Relaxed structures: Ti4CN3

One point defect at a time was put into Ti4CN3: C vacancy; Ti vacancy (next to 2 C and 4 N). The perfect cell has 32 atoms. Its lattice was held, and the atoms relaxed.

A neutral C vacancy in Ti4CN3 (Cmmm), 32-atom cell, relaxed in PBE (Quantum ESPRESSO):
{"group": "Immm", "cell": {"a": 6.041, "b": 8.539, "c": 12.057}, "sites": [["C", "2b", 0, 0.5, 0.5], ["C", "4j", 0, 0.5, 0.2474], ["N", "2a", 0, 0, 0], ["N", "2c", 0, 0, 0.5], ["N", "4i", 0, 0, 0.2522], ["N", "16o", 0.2486, 0.2508, 0.1243], ["Ti", "4g", 0, 0.237, 0], ["Ti", "4h", 0, 0.2468, 0.5], ["Ti", "8l", 0, 0.2566, 0.2498], ["Ti", "8m", 0.2404, 0, 0.3707], ["Ti", "8m", 0.2455, 0.5, 0.3746]]}

A neutral Ti vacancy (next to 2 C and 4 N) in Ti4CN3 (Cmmm), 32-atom cell, relaxed in PBE (Quantum ESPRESSO):
{"group": "Imm2", "cell": {"a": 8.539, "b": 12.057, "c": 6.041}, "sites": [["C", "4d", 0, 0.1281, 0.4961], ["C", "4d", 0, 0.376, 0.5015], ["N", "4c", 0.2439, 0.5, 0.2503], ["N", "4c", 0.2491, 0, 0.25], ["N", "4d", 0, 0.1306, 0.0078], ["N", "4d", 0, 0.3758, 0.0004], ["N", "8e", 0.2499, 0.2496, 0.7497], ["Ti", "2a", 0, 0, 0.2491], ["Ti", "2b", 0, 0.5, 0.2519], ["Ti", "2b", 0, 0.5, 0.7497], ["Ti", "4d", 0, 0.2467, 0.7474], ["Ti", "4d", 0, 0.2549, 0.2498], ["Ti", "8e", 0.2408, 0.1225, 0.5034], ["Ti", "8e", 0.2433, 0.1222, 0.9956]]}
